Trigonal SrCaCd4Sb4 from first principles

SrCaCd4Sb4 was built from SrCd2P2 (P-3m1) by replacing P by Sb, then replacing 50% of the Sr by Ca in an ordered pattern. Its cell repeats the parent's along one axis only, so it is a superlattice, whose gap and energy can be far from those of a well-mixed alloy.

PBEsol: plane-wave DFT (VASP), gave the structure
PET-MAD-S 1.6: machine-learned potential, relaxed for itself
MS2: meta-GGA DFT (VASP), at the PBEsol geometry

Computing times, on virtual CPUs of a shared server
Method | k-points | One run
PBEsol (VASP) | 8×8×2 | 3.9 min on 1 CPU
MS2 (VASP) | 8×8×2 | 22 min on 2 CPUs
PET-MAD-S 1.6 | n/a | under 1 s on 1 CPU
One run is the wall time to compute the 10-atom cell from scratch, at fixed geometry with those k-points, plus any analysis of its bands, orbitals and charges, which differs between methods.

Property | PBEsol | PET-MAD-S 1.6 | MS2
Band gap (eV) | 0.03 | n/a | 0.22
Formation energy (eV/atom) | −0.476 | −0.620 | n/a
Volume per atom (Å³) | 28.80 | 29.80 | n/a
Bulk modulus (GPa) | n/a | 41 | n/a

At 0 K, PET-MAD-S 1.6 finds no imaginary vibration in a supercell of 40 atoms.

The crystal is trigonal (P-3m1). Its primitive cell in extended XYZ format, in Å:
10
Lattice="4.6736 0 0 -2.3368 4.0475 0 0 0 15.2259" pbc="T T T"
Sb 2.337 1.349 5.678
Sb 2.337 1.349 13.472
Sb 0 2.698 1.754
Sb 0 2.698 9.548
Ca 0 0 0
Sr 0 0 7.613
Cd 0 2.698 4.725
Cd 0 2.698 12.498
Cd 2.337 1.349 2.728
Cd 2.337 1.349 10.501